Relaxed structures: Sr2CaPd3Si6

In Sr2CaPd3Si6, every Pd atom was replaced by Fe, Co or Au. Each began in the structure of Sr2CaPd3Si6, and the atoms and the lattice relaxed within its symmetry.

Sr2CaPd3Si6 (C2/m), relaxed in PBEsol (our DFT code):
{"group": "C2/m", "cell": {"a": 7.001, "b": 12.463, "c": 5.949, "beta": 114.19}, "sites": [["Ca", "2a", 0, 0, 0], ["Pd", "2d", 0, 0.5, 0.5], ["Pd", "4h", 0, 0.1679, 0.5], ["Si", "4i", 0.2035, 0, 0.6277], ["Si", "8j", 0.2087, 0.335, 0.629], ["Sr", "4g", 0, 0.3336, 0]]}

Sr2CaPd3Si6 (C2/m), relaxed in vdW-DF3-opt2 (Quantum ESPRESSO) (doubtful: it relaxed to a cell whose proportions differ from the given one's by over 8%):
{"group": "C2/m", "cell": {"a": 7.417, "b": 11.939, "c": 5.868, "beta": 111.77}, "sites": [["Ca", "2a", 0, 0, 0], ["Pd", "2d", 0, 0.5, 0.5], ["Pd", "4h", 0, 0.1682, 0.5], ["Si", "4i", 0.2125, 0, 0.6302], ["Si", "8j", 0.2199, 0.3355, 0.633], ["Sr", "4g", 0, 0.3334, 0]]}

Sr2CaPd3Si6 (C2/m), relaxed in r2SCAN (our DFT code) (doubtful: it relaxed to a cell whose proportions differ from the given one's by over 8%):
{"group": "C2/m", "cell": {"a": 7.446, "b": 11.836, "c": 5.936, "beta": 111.1}, "sites": [["Ca", "2a", 0, 0, 0], ["Pd", "2d", 0, 0.5, 0.5], ["Pd", "4h", 0, 0.168, 0.5], ["Si", "4i", 0.2126, 0, 0.6238], ["Si", "8j", 0.2195, 0.3353, 0.6263], ["Sr", "4g", 0, 0.3333, 0]]}

Sr2CaPd3Si6 (C2/m), relaxed in HISS (our DFT code):
{"group": "C2/m", "cell": {"a": 6.978, "b": 12.551, "c": 6.059, "beta": 114.03}, "sites": [["Ca", "2a", 0, 0, 0], ["Pd", "2d", 0, 0.5, 0.5], ["Pd", "4h", 0, 0.1678, 0.5], ["Si", "4i", 0.2006, 0, 0.6225], ["Si", "8j", 0.2047, 0.3348, 0.6223], ["Sr", "4g", 0, 0.3336, 0]]}

Sr2CaPd3Si6 (C2/m), relaxed in HSE06 (our DFT code):
{"group": "C2/m", "cell": {"a": 7.003, "b": 12.558, "c": 6.057, "beta": 114.01}, "sites": [["Ca", "2a", 0, 0, 0], ["Pd", "2d", 0, 0.5, 0.5], ["Pd", "4h", 0, 0.1679, 0.5], ["Si", "4i", 0.2013, 0, 0.624], ["Si", "8j", 0.2061, 0.335, 0.6246], ["Sr", "4g", 0, 0.3336, 0]]}

Sr2CaPd3Si6 (C2/m), relaxed in LDA (SIESTA):
{"group": "C2/m", "cell": {"a": 7.008, "b": 12.339, "c": 5.867, "beta": 114.17}, "sites": [["Ca", "2a", 0, 0, 0], ["Pd", "2d", 0, 0.5, 0.5], ["Pd", "4h", 0, 0.1682, 0.5], ["Si", "4i", 0.2051, 0, 0.6311], ["Si", "8j", 0.2115, 0.3352, 0.6335], ["Sr", "4g", 0, 0.3337, 0]]}

Sr2CaFe3Si6 (C2/m), relaxed in vdW-DF3-opt2 (Quantum ESPRESSO):
{"group": "C2/m", "cell": {"a": 6.759, "b": 11.707, "c": 5.913, "beta": 112.39}, "sites": [["Ca", "2a", 0, 0, 0], ["Fe", "2d", 0, 0.5, 0.5], ["Fe", "4h", 0, 0.167, 0.5], ["Si", "4i", 0.2007, 0, 0.6092], ["Si", "8j", 0.204, 0.3345, 0.6083], ["Sr", "4g", 0, 0.3333, 0]]}

Sr2CaFe3Si6 (C2/m), relaxed in r2SCAN (our DFT code):
{"group": "C2/m", "cell": {"a": 6.766, "b": 11.716, "c": 5.941, "beta": 112.28}, "sites": [["Ca", "2a", 0, 0, 0], ["Fe", "2d", 0, 0.5, 0.5], ["Fe", "4h", 0, 0.1668, 0.5], ["Si", "4i", 0.1978, 0, 0.5996], ["Si", "8j", 0.2004, 0.3343, 0.5985], ["Sr", "4g", 0, 0.3334, 0]]}

Sr2CaCo3Si6 (C2/m), relaxed in vdW-DF3-opt2 (Quantum ESPRESSO):
{"group": "C2/m", "cell": {"a": 6.722, "b": 11.641, "c": 5.941, "beta": 112.13}, "sites": [["Ca", "2a", 0, 0, 0], ["Co", "2d", 0, 0.5, 0.5], ["Co", "4h", 0, 0.1671, 0.5], ["Si", "4i", 0.2023, 0, 0.6148], ["Si", "8j", 0.2058, 0.3347, 0.6133], ["Sr", "4g", 0, 0.3331, 0]]}

Sr2CaCo3Si6 (C2/m), relaxed in r2SCAN (our DFT code):
{"group": "C2/m", "cell": {"a": 6.726, "b": 11.649, "c": 5.97, "beta": 112.03}, "sites": [["Ca", "2a", 0, 0, 0], ["Co", "2d", 0, 0.5, 0.5], ["Co", "4h", 0, 0.1669, 0.5], ["Si", "4i", 0.2, 0, 0.6067], ["Si", "8j", 0.2031, 0.3345, 0.606], ["Sr", "4g", 0, 0.3333, 0]]}

Sr2CaAu3Si6 (C2/m), relaxed in vdW-DF3-opt2 (Quantum ESPRESSO):
{"group": "C2/m", "cell": {"a": 7.142, "b": 12.619, "c": 6.144, "beta": 113.83}, "sites": [["Au", "2d", 0, 0.5, 0.5], ["Au", "4h", 0, 0.1694, 0.5], ["Ca", "2a", 0, 0, 0], ["Si", "4i", 0.2102, 0, 0.653], ["Si", "8j", 0.2201, 0.336, 0.656], ["Sr", "4g", 0, 0.334, 0]]}

Sr2CaAu3Si6 (C2/m), relaxed in r2SCAN (our DFT code):
{"group": "C2/m", "cell": {"a": 7.132, "b": 12.473, "c": 6.234, "beta": 113.0}, "sites": [["Au", "2d", 0, 0.5, 0.5], ["Au", "4h", 0, 0.169, 0.5], ["Ca", "2a", 0, 0, 0], ["Si", "4i", 0.21, 0, 0.6483], ["Si", "8j", 0.2185, 0.3357, 0.6506], ["Sr", "4g", 0, 0.3338, 0]]}

Sr2CaAu3Si6 (C2/m), relaxed in HISS (our DFT code):
{"group": "C2/m", "cell": {"a": 7.092, "b": 12.444, "c": 6.228, "beta": 113.04}, "sites": [["Au", "2d", 0, 0.5, 0.5], ["Au", "4h", 0, 0.1685, 0.5], ["Ca", "2a", 0, 0, 0], ["Si", "4i", 0.21, 0, 0.6465], ["Si", "8j", 0.2168, 0.3353, 0.6478], ["Sr", "4g", 0, 0.3337, 0]]}

Sr2CaAu3Si6 (C2/m), relaxed in HSE06 (our DFT code):
{"group": "C2/m", "cell": {"a": 7.12, "b": 12.493, "c": 6.224, "beta": 113.15}, "sites": [["Au", "2d", 0, 0.5, 0.5], ["Au", "4h", 0, 0.1687, 0.5], ["Ca", "2a", 0, 0, 0], ["Si", "4i", 0.21, 0, 0.6477], ["Si", "8j", 0.2177, 0.3355, 0.6496], ["Sr", "4g", 0, 0.3338, 0]]}

Sr2CaAu3Si6 (C2/m), relaxed in LDA (SIESTA):
{"group": "C2/m", "cell": {"a": 7.128, "b": 12.416, "c": 6.018, "beta": 113.61}, "sites": [["Au", "2d", 0, 0.5, 0.5], ["Au", "4h", 0, 0.1691, 0.5], ["Ca", "2a", 0, 0, 0], ["Si", "4i", 0.2128, 0, 0.6556], ["Si", "8j", 0.2217, 0.3358, 0.6585], ["Sr", "4g", 0, 0.3339, 0]]}

Sr2CaAu3Si6 (C2/m), held on the lattice of Sr2CaPd3Si6, relaxed in PBEsol (our DFT code):
{"group": "C2/m", "cell": {"a": 7.004, "b": 12.46, "c": 5.948, "beta": 114.18}, "sites": [["Au", "2d", 0, 0.5, 0.5], ["Au", "4h", 0, 0.1688, 0.5], ["Ca", "2a", 0, 0, 0], ["Si", "4i", 0.2108, 0, 0.6528], ["Si", "8j", 0.2189, 0.3356, 0.6553], ["Sr", "4g", 0, 0.3339, 0]]}

Sr2CaAu3Si6 (C2/m), held on the lattice of Sr2CaPd3Si6, relaxed in vdW-DF3-opt2 (Quantum ESPRESSO) (doubtful: it relaxed to a cell whose proportions differ from the given one's by over 8%):
{"group": "C2/m", "cell": {"a": 7.417, "b": 11.938, "c": 5.87, "beta": 111.75}, "sites": [["Au", "2d", 0, 0.5, 0.5], ["Au", "4h", 0, 0.1689, 0.5], ["Ca", "2a", 0, 0, 0], ["Si", "4i", 0.219, 0, 0.6551], ["Si", "8j", 0.2272, 0.3362, 0.6579], ["Sr", "4g", 0, 0.3337, 0]]}

Sr2CaAu3Si6 (C2/m), held on the lattice of Sr2CaPd3Si6, relaxed in r2SCAN (our DFT code) (doubtful: it relaxed to a cell whose proportions differ from the given one's by over 8%):
{"group": "C2/m", "cell": {"a": 7.443, "b": 11.839, "c": 5.938, "beta": 111.13}, "sites": [["Au", "2d", 0, 0.5, 0.5], ["Au", "4h", 0, 0.1685, 0.5], ["Ca", "2a", 0, 0, 0], ["Si", "4i", 0.2193, 0, 0.649], ["Si", "8j", 0.2266, 0.336, 0.6514], ["Sr", "4g", 0, 0.3335, 0]]}
